Computed properties of Pb2GeSiO8 (Cmm2)

This crystal was built from Sn2GeSiO8 (Cmm2; itself made from GeO2 by substitution) by replacing Sn by Pb.

Structure relaxed by PBEsol in the program VASP. Relaxed separately: the machine-learned potential MACE-MPA-0.

Computing times, on virtual CPUs of a shared server
Method | k-points | One run
PBEsol (VASP) | 7×7×6 | 3.3 min on 2 CPUs
r2SCAN+D3(BJ) (VASP) | 7×7×6 | 5.9 min on 2 CPUs
MACE-MPA-0 | n/a | under 1 s on 1 CPU
One run is the wall time to compute the 12-atom cell from scratch, at fixed geometry with those k-points, plus any analysis of its bands, orbitals and charges, which differs between methods.

Orthorhombic, Cmm2 (No. 35), with a = 6.532 Å, b = 6.558 Å, c = 6.252 Å
O 4e (0, 0.320, 0.972), 4d (0.176, 0, 0.290), 4e (0, 0.287, 0.525), 4d (0.197, 0, 0.713)
Si 2a (0, 0, 0.512)
Ge 2b (0, 1/2, 0.733)
Pb 2b (0, 1/2, 0.263), 2a (0, 0, 0.992)

Si has 6 O at 1.80 to 1.89 Å; Ge has 6 O at 1.90 to 1.98 Å; Pb has 6 O at 2.10 to 2.19 Å.

Method | Formation energy (eV/atom) | Volume per atom (Å³) | Bulk modulus (GPa)
PBEsol | −1.497 | 11.16 | n/a
MACE-MPA-0 | n/a | 11.58 | 156

It has no band gap in PBEsol.

At 0 K, MACE-MPA-0 finds no imaginary vibration in a supercell of 48 atoms.